Relaxed structures: VWTaC3

In VWTaC3, one V atom in 4 was replaced by Ti, Cr or Sn. All runs used one cell of 24 atoms, in which the atoms and the lattice relaxed.

VWTaC3 (P3m1), relaxed in HSE06:
{"group": "P3m1", "cell": {"a": 3.052, "c": 7.441}, "sites": [["C", "1a", 0, 0, 0.5045], ["C", "1b", "1/3", "2/3", 0.1533], ["C", "1c", "2/3", "1/3", 0.8428], ["Ta", "1c", "2/3", "1/3", 0.3269], ["V", "1a", 0, 0, 0.9982], ["W", "1b", "1/3", "2/3", 0.6742]]}

Ti substituting for V in VWTaC3 (P3m1), 1 in 4, relaxed in r2SCAN:
{"group": "P3m1", "cell": {"a": 6.156, "c": 7.525}, "sites": [["C", "1a", 0, 0, 0.5099], ["C", "1b", "1/3", "2/3", 0.8518], ["C", "1c", "2/3", "1/3", 0.1533], ["C", "3d", 0.1666, 0.3333, 0.1588], ["C", "3d", 0.3344, 0.1672, 0.8348], ["C", "3d", 0.5022, 0.0044, 0.501], ["Ta", "1b", "1/3", "2/3", 0.3257], ["Ta", "3d", 0.3347, 0.1673, 0.3294], ["Ti", "1a", 0, 0, 0.9907], ["V", "3d", 0.0055, 0.5027, 0.0013], ["W", "1c", "2/3", "1/3", 0.6845], ["W", "3d", 0.1791, 0.3583, 0.6694]]}

Ti substituting for V in VWTaC3 (P3m1), 1 in 4, relaxed in PBEsol:
{"group": "P3m1", "cell": {"a": 6.123, "c": 7.469}, "sites": [["C", "1a", 0, 0, 0.5104], ["C", "1b", "1/3", "2/3", 0.85], ["C", "1c", "2/3", "1/3", 0.1518], ["C", "3d", 0.167, 0.3341, 0.1573], ["C", "3d", 0.3347, 0.1674, 0.837], ["C", "3d", 0.5013, 0.0027, 0.502], ["Ta", "1b", "1/3", "2/3", 0.3263], ["Ta", "3d", 0.3349, 0.1674, 0.3288], ["Ti", "1a", 0, 0, 0.9934], ["V", "3d", 0.0029, 0.5015, 0.9998], ["W", "1c", "2/3", "1/3", 0.6794], ["W", "3d", 0.1757, 0.3513, 0.6714]]}

Ti substituting for V in VWTaC3 (P3m1), 1 in 4, relaxed in HSE06:
{"group": "P3m1", "cell": {"a": 6.126, "c": 7.49}, "sites": [["C", "1a", 0, 0, 0.5109], ["C", "1b", "1/3", "2/3", 0.8541], ["C", "1c", "2/3", "1/3", 0.1517], ["C", "3d", 0.1663, 0.3326, 0.1575], ["C", "3d", 0.3336, 0.1668, 0.8352], ["C", "3d", 0.5023, 0.0047, 0.5011], ["Ta", "1b", "1/3", "2/3", 0.3236], ["Ta", "3d", 0.3347, 0.1674, 0.3298], ["Ti", "1a", 0, 0, 0.9913], ["V", "3d", 0.0066, 0.5033, 0.0008], ["W", "1c", "2/3", "1/3", 0.6867], ["W", "3d", 0.1801, 0.3602, 0.6695]]}

Cr substituting for V in VWTaC3 (P3m1), 1 in 4, spin-polarized, relaxed in r2SCAN (doubtful: the cells may be in different spin or electronic states, so their differences needn't come from the stated change):
{"group": "P3m1", "cell": {"a": 6.164, "c": 7.467}, "sites": [["C", "1a", 0, 0, 0.4951], ["C", "1b", "1/3", "2/3", 0.8321], ["C", "1c", "2/3", "1/3", 0.1585], ["C", "3d", 0.0005, 0.5003, 0.5061], ["C", "3d", 0.1681, 0.3361, 0.1555], ["C", "3d", 0.3333, 0.1667, 0.8438], ["Cr", "1a", 0, 0, 0.0088], ["Ta", "1b", "1/3", "2/3", 0.3332], ["Ta", "3d", 0.3318, 0.1659, 0.3268], ["V", "3d", 0.5009, 0.0018, 0.9946], ["W", "1c", "2/3", "1/3", 0.667], ["W", "3d", 0.1567, 0.3134, 0.675]]}

Cr substituting for V in VWTaC3 (P3m1), 1 in 4, spin-polarized, relaxed in PBEsol:
{"group": "P3m1", "cell": {"a": 6.105, "c": 7.427}, "sites": [["C", "1a", 0, 0, 0.4991], ["C", "1b", "1/3", "2/3", 0.8373], ["C", "1c", "2/3", "1/3", 0.1556], ["C", "3d", 0.0027, 0.5014, 0.5052], ["C", "3d", 0.1672, 0.3345, 0.1514], ["C", "3d", 0.3299, 0.165, 0.8453], ["Cr", "1a", 0, 0, 0.0229], ["Ta", "1b", "1/3", "2/3", 0.3232], ["Ta", "3d", 0.333, 0.1665, 0.3264], ["V", "3d", 0.5055, 0.0111, 0.9934], ["W", "1c", "2/3", "1/3", 0.6696], ["W", "3d", 0.1609, 0.3217, 0.6757]]}

Cr substituting for V in VWTaC3 (P3m1), 1 in 4, spin-polarized, relaxed in HSE06 (doubtful):
{"group": "P3m1", "cell": {"a": 6.158, "c": 7.446}, "sites": [["C", "1a", 0, 0, 0.4935], ["C", "1b", "1/3", "2/3", 0.8334], ["C", "1c", "2/3", "1/3", 0.157], ["C", "3d", 0.0009, 0.5005, 0.5071], ["C", "3d", 0.1676, 0.3351, 0.1577], ["C", "3d", 0.3344, 0.1672, 0.8416], ["Cr", "1a", 0, 0, 0.0036], ["Ta", "1b", "1/3", "2/3", 0.3388], ["Ta", "3d", 0.3306, 0.1653, 0.3266], ["V", "3d", 0.0006, 0.5003, 0.9961], ["W", "1c", "2/3", "1/3", 0.659], ["W", "3d", 0.154, 0.3079, 0.6757]]}

Sn substituting for V in VWTaC3 (P3m1), 1 in 4, relaxed in r2SCAN:
{"group": "P3m1", "cell": {"a": 6.221, "c": 7.564}, "sites": [["C", "1a", 0, 0, 0.511], ["C", "1b", "1/3", "2/3", 0.8504], ["C", "1c", "2/3", "1/3", 0.1552], ["C", "3d", 0.1697, 0.3395, 0.1637], ["C", "3d", 0.3371, 0.1685, 0.8292], ["C", "3d", 0.503, 0.006, 0.5002], ["Sn", "1a", 0, 0, 0.994], ["Ta", "1b", "1/3", "2/3", 0.3303], ["Ta", "3d", 0.3383, 0.1692, 0.335], ["V", "3d", 0.0043, 0.5021, 0.0008], ["W", "1c", "2/3", "1/3", 0.6837], ["W", "3d", 0.1826, 0.3653, 0.663]]}

Sn substituting for V in VWTaC3 (P3m1), 1 in 4, relaxed in PBEsol:
{"group": "P3m1", "cell": {"a": 6.188, "c": 7.516}, "sites": [["C", "1a", 0, 0, 0.5123], ["C", "1b", "1/3", "2/3", 0.8502], ["C", "1c", "2/3", "1/3", 0.1532], ["C", "3d", 0.1709, 0.3418, 0.1629], ["C", "3d", 0.3373, 0.1686, 0.8305], ["C", "3d", 0.5022, 0.0044, 0.5009], ["Sn", "1a", 0, 0, 0.9969], ["Ta", "1b", "1/3", "2/3", 0.3328], ["Ta", "3d", 0.3386, 0.1693, 0.3343], ["V", "3d", 0.0016, 0.5008, 0.9992], ["W", "1c", "2/3", "1/3", 0.6761], ["W", "3d", 0.1802, 0.3604, 0.665]]}

Sn substituting for V in VWTaC3 (P3m1), 1 in 4, relaxed in HSE06:
{"group": "P3m1", "cell": {"a": 6.201, "c": 7.517}, "sites": [["C", "1a", 0, 0, 0.5118], ["C", "1b", "1/3", "2/3", 0.8529], ["C", "1c", "2/3", "1/3", 0.1532], ["C", "3d", 0.1693, 0.3385, 0.1641], ["C", "3d", 0.3354, 0.1677, 0.8291], ["C", "3d", 0.5027, 0.0055, 0.5007], ["Sn", "1a", 0, 0, 0.9955], ["Ta", "1b", "1/3", "2/3", 0.3251], ["Ta", "3d", 0.3384, 0.1692, 0.3354], ["V", "3d", 0.0019, 0.501, 0.9978], ["W", "1c", "2/3", "1/3", 0.6892], ["W", "3d", 0.1833, 0.3665, 0.6636]]}
